Relaxed structures: HfSnO4

Biaxial strain was applied to HfSnO4 in the (001) plane. Positive strain is tensile. Indices refer to the conventional cell of the ordered crystal (Cmmm). On the tetragonal axes of the simpler crystal in which Sn and Hf aren't told apart, (001) is of the type {001}. The atoms and the rest of the lattice relaxed, so that the only stress is the imposed one.

HfSnO4 (Cmmm), -0.5% biaxial strain in the (001) plane, relaxed in r2SCAN (VASP):
{"group": "Cmmm", "cell": {"a": 6.735, "b": 6.785, "c": 3.208}, "sites": [["Hf", "2c", 0, 0.5, 0.5], ["O", "4g", 0.1946, 0.5, 0], ["O", "4j", 0, 0.1946, 0.5], ["Sn", "2a", 0, 0, 0]]}

HfSnO4 (Cmmm), -0.5% biaxial strain in the (001) plane, relaxed in PBEsol (Quantum ESPRESSO):
{"group": "Cmmm", "cell": {"a": 6.738, "b": 6.79, "c": 3.208}, "sites": [["Hf", "2c", 0, 0.5, 0.5], ["O", "4g", 0.1936, 0.5, 0], ["O", "4j", 0, 0.1951, 0.5], ["Sn", "2a", 0, 0, 0]]}

HfSnO4 (Cmmm), +0.5% biaxial strain in the (001) plane, relaxed in r2SCAN (VASP):
{"group": "Cmmm", "cell": {"a": 6.803, "b": 6.853, "c": 3.187}, "sites": [["Hf", "2c", 0, 0.5, 0.5], ["O", "4g", 0.1947, 0.5, 0], ["O", "4j", 0, 0.1949, 0.5], ["Sn", "2a", 0, 0, 0]]}

HfSnO4 (Cmmm), +0.5% biaxial strain in the (001) plane, relaxed in PBEsol (Quantum ESPRESSO):
{"group": "Cmmm", "cell": {"a": 6.806, "b": 6.858, "c": 3.187}, "sites": [["Hf", "2c", 0, 0.5, 0.5], ["O", "4g", 0.1937, 0.5, 0], ["O", "4j", 0, 0.1955, 0.5], ["Sn", "2a", 0, 0, 0]]}

HfSnO4 (Cmmm), +1% biaxial strain in the (001) plane, relaxed in r2SCAN (VASP):
{"group": "Cmmm", "cell": {"a": 6.837, "b": 6.887, "c": 3.178}, "sites": [["Hf", "2c", 0, 0.5, 0.5], ["O", "4g", 0.1947, 0.5, 0], ["O", "4j", 0, 0.195, 0.5], ["Sn", "2a", 0, 0, 0]]}

HfSnO4 (Cmmm), +1% biaxial strain in the (001) plane, other dimensions held, relaxed in r2SCAN (VASP):
{"group": "Cmmm", "cell": {"a": 6.837, "b": 6.887, "c": 3.198}, "sites": [["Hf", "2c", 0, 0.5, 0.5], ["O", "4g", 0.1943, 0.5, 0], ["O", "4j", 0, 0.1947, 0.5], ["Sn", "2a", 0, 0, 0]]}

HfSnO4 (Cmmm), +1% biaxial strain in the (001) plane, other dimensions held, relaxed in PBEsol (Quantum ESPRESSO):
{"group": "Cmmm", "cell": {"a": 6.84, "b": 6.892, "c": 3.197}, "sites": [["Hf", "2c", 0, 0.5, 0.5], ["O", "4g", 0.1932, 0.5, 0], ["O", "4j", 0, 0.1953, 0.5], ["Sn", "2a", 0, 0, 0]]}
